NbNi2Si2 (P4/mbm)

NbNi2Si2 was built from MoNi2Si2 (P4/mbm) by replacing Mo by Nb.

We optimised the atoms and lattice with plane-wave r2SCAN in our DFT code, keeping the symmetry. We then ran the hybrid HSE06 (our DFT code) on the result. For comparison we relaxed it with PBEsol (our DFT code).

Computing times, on virtual CPUs of a shared Intel Xeon server
Method | k-points | One run
r2SCAN (our DFT code) | 5×5×12 | 90 s on 1 CPU
PBEsol (our DFT code) | 5×5×12 | 55 s on 1 CPU
LAK (VASP) | 5×5×12 | not given
HSE06 (our DFT code) | 5×5×11 | 81 s on 6 CPUs
One run is the wall time to compute the 10-atom cell from scratch, at fixed geometry with those k-points, plus any analysis of its bands, orbitals and charges, which differs between methods.

The properties listed below are for a state with no moment on Ni. The resistivity is only the part that phonons cause in a perfect, ordered crystal, by the Boltzmann equation with harmonic phonons and no thermal expansion. In tests, half of 74 compounds measured 1.1 to 2 times r2SCAN's value, or 1.2 to 2.1 times PBEsol's, in part from their defects. A quarter measured more, carbides often several times as much, and a few about a third less than was computed. The mean over directions is the inverse of the mean conductivity, and is near a polycrystal's value. HSE06 tends to make a metal's bands too wide and its moments too large, so a GGA is often nearer to measurement. The density of states is a broadened average over interpolated bands, and can be 20% or more from the value at the Fermi level itself.

The crystal is tetragonal (P4/mbm). Its primitive cell in extended XYZ format, in Å:
10
Lattice="6.8623 0 0 0 6.8623 0 0 0 2.6185" pbc="T T T"
Si 2.427 5.858 0
Si 4.435 1.004 0
Si 1.004 2.427 0
Si 5.858 4.435 0
Ni 0.989 4.42 1.309
Ni 5.873 2.442 1.309
Ni 2.442 0.989 1.309
Ni 4.42 5.873 1.309
Nb 0 0 0
Nb 3.431 3.431 0

At 0 K, r2SCAN finds no imaginary vibration in a supercell of 200 atoms.

Property | r2SCAN | HSE06 | PBEsol
Formation energy (eV/atom) | −0.471 | n/a | −0.563
Volume per atom (Å³) | 12.33 | n/a | 12.25
Resistivity from phonons at 300 K (mean over directions), in μΩ cm | 34.8 | n/a | 32.0
Bulk modulus (GPa) | n/a | n/a | 208
Density of states at E_F (states/eV per atom) | 0.60 | 0.43 | 0.61

It has no band gap in r2SCAN, and the states at the Fermi level are mainly Ni d and Nb d. It has none in HSE06 either.